Trigonal CdAl2HfO6 from first principles

The starting structure is that of YMnO3 (P6_3/mmc), with Y replaced by equal parts of Cd and Hf and Mn replaced by Al in one ordered arrangement.

VASP relaxed the cell in PBE, with PBE PAW potentials (O, Al, Cd, Hf_pv), a 520 eV cutoff, Gaussian smearing of 0.02 eV. That geometry also served for the hybrid HSE06@PBE (GPAW). A copy was also relaxed with the machine-learned potential MACE-MPA-0.

The crystal is trigonal (P-3m1). Its primitive cell in extended XYZ format, in Å:
10
Lattice="3.405 0 0 -1.7025 2.9488 0 0 0 11.4544" pbc="T T T"
O 0 1.966 4.916
O 1.702 0.983 10.198
O 1.702 0.983 6.539
O 0 1.966 1.256
O 0 0 3.373
O 0 0 8.082
Al 1.702 0.983 8.486
Al 0 1.966 2.969
Cd 0 0 0
Hf 0 0 5.727

Hf has 8 O at 2.13 to 2.35 Å; Al has 5 O at 1.71 to 2.01 Å; Cd has 6 O at 2.33 Å.

Property | Method and value
Band gap (eV) | PBE gives 1.81, HSE06@PBE gives 3.41
Formation energy (eV/atom) | PBE gives −2.600, MACE-MPA-0 gives −2.761
Volume per atom (Å³) | PBE gives 11.50, MACE-MPA-0 gives 11.42
Mean static permittivity | PBE gives 14.9
Bulk modulus (GPa) | PBE gives 172, MACE-MPA-0 gives 163
Harmonic-mean electron mass (m_e) | PBE gives 0.329
Mean electronic permittivity | PBE gives 4.29
Shear modulus (GPa) | PBE gives 64, MACE-MPA-0 gives 59
Highest TO phonon at Γ (cm⁻¹) | PBE gives 915, MACE-MPA-0 gives 860

In PBE the gap is direct; the valence edge is mainly O p; the conduction edge is mainly O s and Al s.

At 0 K, PBE finds no imaginary vibration at the zone centre.

Computing times, on virtual CPUs of a shared server
Method | k-points | One run
PBE (VASP) | 9×9×2 | not given
HSE06@PBE (GPAW) | 5×5×1 | 92 s on 2 CPUs
MACE-MPA-0 | n/a | under 1 s on 1 CPU
One run is the wall time to compute the 10-atom cell from scratch, at fixed geometry with those k-points, plus any analysis of its bands, orbitals and charges, which differs between methods.